Relaxed structures from a DFT study of Na on Si's site in Si3N4 (P31c)

They can include metastable forms and reference structures, such as a clean host or a free molecule. Learned potentials proposed many of the starting structures, and made any amorphous part.

A periodic cell (N48NaSi35, charge +2, net moment 1 μB), relaxed in DD-RSH-CAM:
84
Lattice="3.8763 -6.7139 5.6197 -7.7525 0 5.6197 -3.8763 -6.7139 -5.6197" pbc="T T T"
N -3.852 -6.645 -4.001
N -2.617 -8.816 -2.624
N -6.283 -6.661 -2.601
N -2.604 -4.581 -2.648
N -4.96 -9.357 -1.259
N -0.938 -6.466 -1.287
N -8.741 -6.341 -1.255
N -5.482 -4.401 -1.334
N -1.117 -2.571 -1.296
Si -3.482 -8.435 -1.209
N -3.785 -6.748 -1.161
Si -5.43 -6.144 -1.183
Si -2.471 -5.606 -1.205
N -1.798 -11.022 -1.044
Si -6.179 -9.53 -0.007
Si -0.039 -7.34 -0.024
Si -7.926 -7.213 0.009
Si -5.169 -3.283 -0.012
Si -2.237 -2.891 -0.016
N -1.678 -10.201 0.123
Na -3.955 -11.238 0.175
N -2.477 -9.037 0.203
N -6.252 -6.743 0.198
N -2.602 -4.581 0.174
N -1.277 -10.747 1.353
N -5.499 -9.012 1.515
N -0.881 -7.105 1.525
N -8.734 -6.964 1.527
N -4.984 -4.125 1.508
N -1.635 -2.3 1.525
Si 0.344 -11.656 1.553
Si -10.268 -7.77 1.617
Si -5.416 -7.276 1.63
N -3.748 -6.766 1.59
Si -3.489 -5.033 1.596
Si -1.591 -0.569 1.644
Si -2.418 -7.883 1.657
N -3.869 -11.168 2.499
N -7.711 -4.443 2.523
N 0.062 -4.448 2.537
Si -4.063 -12.872 2.838
Si -2.317 -10.522 2.824
Si -5.214 -10.098 2.836
Si -7.898 -6.135 2.806
Si -0.144 -6.142 2.801
Si -6.127 -3.804 2.803
Si 1.617 -3.772 2.825
Si -9.066 -3.397 2.786
Si -1.303 -3.427 2.792
N -6.47 -11.263 3.015
N -2.633 -8.854 3.036
N -6.239 -6.638 3.005
N 1.534 -6.54 3.046
N -2.553 -4.612 2.982
N -6.502 -2.112 3.008
N -5.03 -9.255 4.339
N -5.494 -4.348 4.341
N -3.811 -6.683 4.434
N -0.951 -6.371 4.351
Si -5.43 -6.076 4.444
Si -2.517 -5.57 4.421
Si -7.388 -1.66 4.432
Si -6.396 -12.217 4.452
Si -3.53 -8.381 4.461
Si 2.308 -6.12 4.521
N 0.059 -8.973 5.308
N -3.854 -2.186 5.319
Si -6.251 -9.391 5.606
Si -0.193 -7.321 5.618
Si -5.196 -3.229 5.632
N -6.604 -11.114 5.765
N -2.55 -8.8 5.813
N -2.604 -4.529 5.81
N -6.462 -2.058 5.827
N 1.434 -6.723 5.853
N -6.224 -6.634 5.854
N -0.971 -6.989 7.146
N -5.561 -8.942 7.163
Si -3.501 -4.974 7.246
N -4.975 -4.047 7.189
Si -2.503 -7.814 7.252
Si -5.42 -7.212 7.274
N -3.792 -6.672 7.259
N -3.82 -6.651 10.088

A periodic cell (N48NaSi35, charge +1), relaxed in DD-RSH-CAM:
84
Lattice="3.8763 -6.7139 5.6197 -7.7525 0 5.6197 -3.8763 -6.7139 -5.6197" pbc="T T T"
N -3.841 -6.692 -4.006
N -2.702 -8.861 -2.686
N -6.302 -6.703 -2.582
N -2.595 -4.592 -2.618
N -1.639 -11.238 -1.439
Si -3.563 -8.387 -1.317
N -8.756 -6.388 -1.263
N -0.986 -6.264 -1.266
N -4.955 -9.386 -1.242
N -3.852 -6.703 -1.181
Si -5.498 -6.125 -1.162
Si -2.575 -5.53 -1.193
N -5.597 -4.399 -1.183
N -1.123 -2.635 -1.241
N -1.208 -8.484 -0.483
Si -6.163 -9.594 0.006
Si -7.953 -7.27 0
Si -5.198 -3.272 0.043
Si -2.283 -2.874 0.029
N -2.335 -8.519 0.059
Si -0.281 -7.026 0.093
Na -3.116 -11.025 0.249
N -6.295 -6.774 0.213
N -2.676 -4.561 0.219
N -5.48 -9.037 1.525
N -8.751 -7.018 1.533
N -1.66 -2.299 1.548
Si 0.244 -11.666 1.639
Si -10.297 -7.818 1.593
Si -5.474 -7.296 1.634
N -1.018 -6.898 1.61
N -5.007 -4.085 1.565
Si -1.592 -0.548 1.629
N -1.16 -10.842 1.651
Si -2.493 -7.735 1.727
N -3.852 -6.695 1.655
Si -3.539 -4.988 1.658
N -3.82 -11.191 2.516
N -7.721 -4.471 2.481
N 0.038 -4.482 2.479
Si -4.063 -12.885 2.834
Si -5.183 -10.192 2.786
Si -7.947 -6.149 2.787
Si 1.635 -3.851 2.81
Si -6.157 -3.822 2.815
Si -1.293 -3.452 2.79
Si -2.205 -10.546 2.858
Si -0.155 -6.133 2.883
Si -9.062 -3.467 2.885
N -6.462 -11.33 2.997
N -2.644 -8.837 3.005
N 1.406 -6.844 3.012
N -6.314 -6.704 3.01
N -2.588 -4.594 3.033
N -6.54 -2.146 3.01
N -4.942 -9.363 4.336
N -5.564 -4.421 4.343
Si -6.444 -12.321 4.417
Si -3.479 -8.378 4.438
N -0.99 -6.374 4.391
Si -5.498 -6.154 4.43
Si 2.288 -6.148 4.374
Si -7.402 -1.71 4.446
N -3.858 -6.703 4.451
Si -2.535 -5.57 4.46
N 0.019 -8.956 5.343
N -3.84 -2.236 5.304
Si -0.19 -7.282 5.645
Si -5.192 -3.273 5.599
Si -5.651 -9.886 5.739
N -6.508 -11.285 5.818
N -2.591 -8.801 5.834
N -6.345 -6.875 5.787
N 1.448 -6.741 5.815
N -2.64 -4.565 5.841
N -6.441 -2.093 5.797
N -5.017 -4.094 7.099
N -5.458 -9.074 7.172
N -1.003 -7.01 7.17
N -3.877 -6.714 7.245
Si -2.538 -7.819 7.269
Si -5.495 -7.326 7.254
Si -3.566 -5.005 7.255
N -3.841 -6.747 10.051

A periodic cell (N48NaSi35, net moment 1 μB), relaxed in DD-RSH-CAM:
84
Lattice="3.8763 -6.7139 5.6197 -7.7525 0 5.6197 -3.8763 -6.7139 -5.6197" pbc="T T T"
N -3.847 -6.688 -4.015
N -2.646 -8.834 -2.644
N -6.343 -6.703 -2.582
N -2.629 -4.554 -2.627
N -8.784 -6.374 -1.255
N -1.145 -6.415 -1.316
N -4.906 -9.366 -1.22
Si -3.474 -8.326 -1.206
N -3.918 -6.659 -1.221
Si -5.534 -6.111 -1.166
Si -2.627 -5.522 -1.219
N -5.625 -4.386 -1.176
N -1.135 -2.611 -1.246
Si -6.145 -9.577 0.005
Si -0.89 -7.529 -0.035
Si -7.968 -7.259 -0.002
Si -2.282 -2.879 0.032
N -2.379 -8.47 0.116
Si -5.214 -3.269 0.054
N -6.324 -6.761 0.21
N -2.688 -4.558 0.213
Na -3.171 -10.896 0.275
N -5.505 -9.024 1.533
N -8.759 -7.008 1.523
Si 0.227 -11.641 1.621
Si -10.295 -7.8 1.605
Si -5.511 -7.28 1.638
N -1.1 -6.948 1.586
N -5.019 -4.081 1.578
N -1.653 -2.294 1.558
N -1.22 -10.895 1.661
Si -2.593 -7.791 1.706
N -3.907 -6.676 1.679
Si -3.546 -4.991 1.659
Si -1.599 -0.542 1.651
N -3.863 -11.187 2.512
N 0.039 -4.48 2.488
N -7.733 -4.504 2.574
Si 1.598 -3.793 2.713
Si -4.094 -12.867 2.835
Si -5.194 -10.149 2.831
Si -7.988 -6.183 2.843
Si -0.198 -6.171 2.799
Si -6.171 -3.85 2.84
Si -1.292 -3.425 2.823
Si -2.253 -10.543 2.867
Si -9.068 -3.463 2.853
N -6.498 -11.291 3.015
N -2.685 -8.854 3.027
N 1.406 -6.799 3
N -6.34 -6.705 3.015
N -2.582 -4.573 3.034
N -6.526 -2.154 3.03
N 2.102 -4.569 4.149
N -4.943 -9.375 4.358
N -3.831 -6.703 4.445
N -0.975 -6.366 4.364
Si 2.277 -6.253 4.399
Si -5.488 -6.202 4.42
Si -2.527 -5.576 4.447
N -5.553 -4.449 4.365
Si -6.444 -12.253 4.459
Si -3.52 -8.408 4.462
Si -7.402 -1.712 4.453
N -3.837 -2.23 5.288
N 0.017 -8.956 5.354
N -7.112 -8.204 5.4
Si -0.218 -7.283 5.636
Si -5.181 -3.273 5.582
Si -6.063 -9.557 5.657
N -6.241 -7.049 5.748
N -6.635 -11.171 5.784
N -2.581 -8.786 5.844
N 1.434 -6.753 5.821
N -2.628 -4.557 5.832
N -6.447 -2.105 5.814
N -5.005 -4.091 7.094
N -5.413 -9.079 7.187
N -1.015 -7 7.168
Si -3.537 -5.006 7.249
Si -2.538 -7.828 7.278
Si -5.461 -7.369 7.271
N -3.86 -6.703 7.273
N -3.837 -6.727 10.064

A periodic cell (N48NaSi35, charge -1), relaxed in DD-RSH-CAM:
84
Lattice="3.8763 -6.7139 5.6197 -7.7525 0 5.6197 -3.8763 -6.7139 -5.6197" pbc="T T T"
N -3.847 -6.689 -4.013
N -2.672 -8.849 -2.643
N -6.348 -6.696 -2.585
N -2.613 -4.568 -2.622
N -1.623 -11.233 -1.455
N -8.792 -6.374 -1.261
N -1.147 -6.426 -1.312
N -4.92 -9.364 -1.225
Si -3.487 -8.329 -1.215
N -3.925 -6.657 -1.217
Si -5.54 -6.112 -1.167
Si -2.628 -5.528 -1.213
N -5.642 -4.386 -1.163
N -1.134 -2.627 -1.246
Si -6.152 -9.585 0
Si -0.897 -7.542 -0.028
Si -7.985 -7.266 -0.006
Si -2.288 -2.871 0.027
N -2.399 -8.462 0.117
Si -5.217 -3.265 0.056
N -6.337 -6.765 0.207
N -2.699 -4.553 0.213
Na -3.015 -10.868 0.254
N -5.51 -9.023 1.529
N -8.768 -7.022 1.527
Si 0.24 -11.645 1.623
Si -10.309 -7.822 1.612
Si -5.519 -7.282 1.634
N -1.107 -6.947 1.586
N -5.022 -4.074 1.581
N -1.661 -2.285 1.552
Si -1.605 -0.528 1.633
N -1.187 -10.875 1.703
Si -2.597 -7.784 1.705
N -3.916 -6.673 1.682
Si -3.551 -4.988 1.661
N -3.847 -11.183 2.501
N 0.03 -4.48 2.463
N -7.731 -4.515 2.569
Si -4.102 -12.862 2.829
Si -5.186 -10.155 2.822
Si -7.995 -6.192 2.841
Si -0.187 -6.162 2.791
Si -6.175 -3.851 2.844
Si 1.623 -3.849 2.809
Si -1.279 -3.431 2.808
Si -2.245 -10.534 2.878
Si -9.062 -3.469 2.851
N -6.47 -11.304 3.002
N -2.69 -8.846 3.029
N 1.393 -6.827 2.991
N -6.346 -6.713 3.018
N -2.59 -4.569 3.031
N -6.534 -2.159 3.028
N -4.947 -9.375 4.353
N -3.833 -6.703 4.442
N -0.985 -6.371 4.356
Si -5.492 -6.207 4.423
Si 2.268 -6.144 4.362
Si -2.527 -5.572 4.446
N -5.562 -4.455 4.368
Si -6.474 -12.257 4.454
Si -3.525 -8.408 4.465
Si -7.413 -1.702 4.452
N -3.847 -2.237 5.292
N 0.009 -8.949 5.354
N -7.116 -8.212 5.4
Si -0.204 -7.266 5.627
Si -5.195 -3.283 5.6
Si -6.065 -9.566 5.658
N -6.242 -7.059 5.746
N -6.602 -11.186 5.8
N -2.588 -8.787 5.85
N 1.435 -6.729 5.811
N -2.64 -4.56 5.833
N -6.452 -2.103 5.808
N -5.017 -4.096 7.099
N -5.404 -9.089 7.182
N -1.018 -7.001 7.161
Si -2.546 -7.823 7.281
Si -5.471 -7.377 7.279
N -3.867 -6.703 7.271
Si -3.555 -5 7.26
N -3.851 -6.735 10.057

A periodic cell (N48NaSi35, charge -2, net moment 1 μB), relaxed in DD-RSH-CAM:
84
Lattice="3.8763 -6.7139 5.6197 -7.7525 0 5.6197 -3.8763 -6.7139 -5.6197" pbc="T T T"
N -3.848 -6.711 -4.004
N -2.676 -8.847 -2.641
N -6.34 -6.699 -2.58
N -2.594 -4.583 -2.609
N -1.606 -11.249 -1.459
N -8.775 -6.393 -1.268
N -1.077 -6.388 -1.297
N -1.14 -2.629 -1.261
N -4.916 -9.348 -1.216
Si -3.444 -8.319 -1.179
N -3.904 -6.642 -1.222
Si -5.519 -6.107 -1.166
Si -2.58 -5.545 -1.191
N -5.647 -4.379 -1.158
Si -6.142 -9.581 0.008
Si -0.546 -7.441 -0.008
Si -7.964 -7.259 0
Si -2.285 -2.872 0.026
N -2.391 -8.453 0.118
Si -5.224 -3.254 0.054
N -6.315 -6.759 0.216
N -2.681 -4.551 0.223
Na -2.954 -10.824 0.26
N -5.521 -9.016 1.544
N -8.758 -7.019 1.527
Si 0.26 -11.68 1.641
Si -10.299 -7.828 1.619
Si -2.547 -7.792 1.649
N -1.038 -6.974 1.596
N -5.013 -4.06 1.577
N -1.662 -2.293 1.555
Si -1.604 -0.537 1.638
N -1.167 -10.906 1.73
Si -5.494 -7.266 1.656
N -3.886 -6.666 1.695
Si -3.544 -4.985 1.667
N -3.845 -11.177 2.505
N -7.736 -4.478 2.522
N 0.037 -4.473 2.493
Si -4.093 -12.861 2.827
Si -5.195 -10.154 2.829
Si -7.986 -6.161 2.829
Si -0.18 -6.156 2.817
Si -6.174 -3.834 2.83
Si 1.635 -3.836 2.824
Si -9.086 -3.442 2.813
Si -1.272 -3.425 2.831
Si -2.239 -10.522 2.88
N -6.459 -11.333 3.009
N -2.688 -8.832 3.022
N 1.387 -6.836 3.015
N -6.334 -6.667 3.02
N -2.589 -4.566 3.041
N -6.548 -2.145 3.014
N -4.964 -9.375 4.361
N -1.003 -6.373 4.37
Si 2.274 -6.156 4.36
N -5.557 -4.405 4.351
Si -7.418 -1.711 4.448
Si -6.46 -12.294 4.463
Si -3.545 -8.398 4.453
N -3.88 -6.696 4.47
Si -5.55 -6.16 4.486
Si -2.553 -5.575 4.456
N -7.529 -8.838 5.087
N -3.835 -2.226 5.296
N 0.01 -8.947 5.355
Si -6.138 -9.634 5.623
Si -0.208 -7.263 5.634
Si -5.188 -3.265 5.601
N -6.531 -11.292 5.843
N -2.598 -8.777 5.843
N -6.4 -6.8 5.812
N 1.435 -6.73 5.818
N -2.648 -4.557 5.841
N -6.451 -2.098 5.805
N -5.511 -9.055 7.138
N -5.008 -4.066 7.108
Si -5.554 -7.319 7.214
N -1.027 -6.999 7.165
Si -2.572 -7.807 7.271
N -3.901 -6.701 7.261
Si -3.567 -4.999 7.269
N -3.85 -6.752 10.057

A periodic cell (N48NaSi35, charge -3), relaxed in DD-RSH-CAM:
84
Lattice="3.8763 -6.7139 5.6197 -7.7525 0 5.6197 -3.8763 -6.7139 -5.6197" pbc="T T T"
N -3.845 -6.755 -3.997
N -2.713 -8.889 -2.612
N -6.358 -6.714 -2.574
N -2.546 -4.629 -2.604
N -5.056 -9.324 -1.297
N -8.8 -6.398 -1.258
N -1.019 -6.363 -1.253
N -1.148 -2.647 -1.272
Si -3.572 -8.388 -1.154
N -3.905 -6.651 -1.228
Si -5.525 -6.1 -1.169
Si -2.555 -5.581 -1.169
N -5.695 -4.379 -1.147
Na -1.333 -10.107 -0.034
Si -6.17 -9.586 0.001
Si -7.972 -7.253 0.008
Si -0.185 -7.261 0.002
Si -5.247 -3.252 0.04
Si -2.309 -2.877 0.007
N -6.325 -6.75 0.224
N -2.695 -4.558 0.218
N -2.847 -8.681 0.257
N -1.054 -7.004 1.522
N -1.685 -2.306 1.532
N -5.606 -9.021 1.56
Si -10.304 -7.868 1.649
Si -2.591 -7.827 1.61
N -8.763 -7.039 1.552
N -5.016 -4.048 1.564
Si -1.62 -0.547 1.641
Si 0.292 -11.739 1.682
Si -5.504 -7.281 1.66
N -3.905 -6.657 1.712
Si -3.564 -4.992 1.66
N -1.147 -11.024 1.844
N -3.88 -11.183 2.523
N -7.723 -4.479 2.498
N -0.019 -4.508 2.462
Si -4.105 -12.854 2.832
Si -5.215 -10.156 2.828
Si -7.98 -6.158 2.839
Si -0.223 -6.203 2.798
Si 1.573 -3.873 2.77
Si -6.172 -3.82 2.81
Si -9.076 -3.448 2.791
Si -1.326 -3.443 2.805
Si -2.297 -10.536 2.864
N -6.482 -11.333 3.016
N -2.665 -8.828 3.039
N 1.329 -6.926 3.025
N -6.324 -6.655 3.04
N -2.618 -4.591 3.034
N -6.551 -2.139 3.016
N 2.287 -4.655 4
N -5.534 -4.378 4.319
N -4.973 -9.38 4.358
Si -3.554 -8.413 4.448
N -1.033 -6.402 4.353
Si 2.232 -6.227 4.351
Si -6.488 -12.296 4.467
N -3.875 -6.704 4.48
Si -5.504 -6.113 4.477
Si -2.558 -5.58 4.46
Si -7.429 -1.726 4.454
N -7.536 -8.759 5.143
N -0.011 -8.952 5.334
N -3.858 -2.212 5.285
Si -6.207 -9.583 5.595
Si -0.22 -7.262 5.628
Si -5.192 -3.25 5.583
N -6.58 -11.286 5.845
N 1.431 -6.775 5.81
N -2.684 -4.559 5.839
N -6.471 -2.115 5.816
N -2.615 -8.774 5.851
N -6.314 -6.576 5.902
N -5.496 -9.048 7.122
N -5.027 -4.043 7.082
Si -5.529 -7.314 7.245
N -1.031 -7 7.165
Si -2.572 -7.802 7.274
N -3.897 -6.694 7.289
Si -3.598 -4.984 7.283
N -3.869 -6.776 10.069
